Tl2Co2O3 (P43212)

The starting structure is that of Na2Zn2O3 (P43212), with Zn replaced by Co, and Na replaced by Tl.

VASP relaxed the atoms and the lattice in PBE+U, with PBE PAW potentials (O, Co, Tl_d), a 520 eV cutoff, Gaussian smearing of 0.05 eV, U = 3.32 eV on Co d and 4×4×2 k-points along the computed cell's own vectors. r2SCAN was run once at that geometry, with no U, from the same starting spins. The spins are collinear and spin–orbit coupling is left out, so no moment has an orbital part. An atom's moment is the part within a sphere round it, so the atoms' moments needn't add up to the cell's. In a test, such moments on V to Ni lay typically 0.2 to 0.4 μB from measured ordered moments. In a test, a search of spin orders like the one below ended with antiparallel spins for three in four known antiferromagnets, and with parallel ones for seven in eight ferromagnets.

Computing times, on virtual CPUs of a shared Intel Xeon server
Method | k-points | Work | Runs | Total CPU time
PBE+U (VASP) | 4×4×2 | 1 cell of 28 atoms, relaxed | 9 | 14 h
r2SCAN (VASP) | 4×4×2 | 1 cell of 28 atoms, fixed geometry | 1 | 2.2 h
A total includes any relaxation, mostly from another method's geometry, and further runs for band edges, spin states, other properties or references, whose cells and meshes can differ.

The atoms moved far, or the cell changed much in shape, as it relaxed. So its bonds may not be those of the starting structure. The PBE+U formation energy is against the pure elements, each relaxed by the same method but with no U on Co. It includes the fitted corrections of Wang et al. (2021) that the Materials Project uses: −0.687 eV for each O and −1.638 eV for each Co. In a test on known compounds, such values lay typically 0.05 eV per atom from measured enthalpies, and over 0.18 in one case of ten. It doesn't show whether the crystal is stable against other compounds.

The crystal is tetragonal (P43212). Its 28-atom cell in JSON:
{"lattice_angstrom": [[6.4242, 0.0, 0.0], [0.0, 6.4242, 0.0], [0.0, 0.0, 10.8297]], "species": ["O", "O", "O", "O", "O", "O", "O", "O", "O", "O", "O", "O", "Co", "Co", "Co", "Co", "Co", "Co", "Co", "Co", "Tl", "Tl", "Tl", "Tl", "Tl", "Tl", "Tl", "Tl"], "fractional": [[0.4443, 0.5557, 0.75], [0.2292, 0.5276, 0.452], [0.4724, 0.7708, 0.048], [0.7708, 0.4724, 0.952], [0.5557, 0.4443, 0.25], [0.9724, 0.7292, 0.202], [0.9443, 0.9443, 0.5], [0.5276, 0.2292, 0.548], [0.0276, 0.2708, 0.702], [0.2708, 0.0276, 0.298], [0.7292, 0.9724, 0.798], [0.0557, 0.0557, 0.0], [0.2828, 0.4131, 0.6216], [0.0869, 0.7828, 0.3716], [0.4131, 0.2828, 0.3784], [0.7828, 0.0869, 0.6284], [0.2172, 0.9131, 0.1284], [0.5869, 0.7172, 0.8784], [0.9131, 0.2172, 0.8716], [0.7172, 0.5869, 0.1216], [0.7764, 0.5672, 0.6223], [0.9328, 0.2764, 0.3723], [0.4328, 0.2236, 0.8777], [0.2236, 0.4328, 0.1223], [0.0672, 0.7236, 0.8723], [0.7236, 0.0672, 0.1277], [0.5672, 0.7764, 0.3777], [0.2764, 0.9328, 0.6277]]}

Spin moments in μB, in the same order of atoms:
PBE+U: 0.00 −0.04 0.04 −0.04 0.00 0.04 0.00 0.04 0.04 −0.04 −0.04 0.00 2.62 −2.62 −2.62 2.62 2.62 −2.62 −2.62 2.62 0.00 0.00 0.00 0.00 0.00 0.00 0.00 0.00
r2SCAN: 0.00 −0.05 0.05 −0.05 0.00 0.05 0.00 0.05 0.05 −0.05 −0.05 0.00 2.54 −2.54 −2.54 2.54 2.54 −2.54 −2.54 2.54 0.00 0.00 0.00 0.00 0.00 0.00 0.00 0.00

Property | Method and value
Net spin moment of the 28-atom cell | PBE+U gives 0.00 μB, r2SCAN gives 0.00 μB
Formation energy | PBE+U gives −0.936 eV/atom
Volume | PBE+U gives 15.96 Å³ per atom

In PBE+U the state given has antiparallel spins that cancel, and a gap at the computed k-points. Its spins started with sizes of 4 μB on Co. The crystal was first relaxed from a start with parallel spins, and two other patterns of signs were then tried at that geometry. The lower lay 38 meV per atom of Co below the first state, so it was relaxed in its turn and is the one given. The first had parallel spins, with a net moment of 24.00 μB for this cell. An order that wasn't tried may lie lower. The relaxation kept the symmetry of the atoms and their starting spins. Any distortions of under 0.02 Å were then averaged out.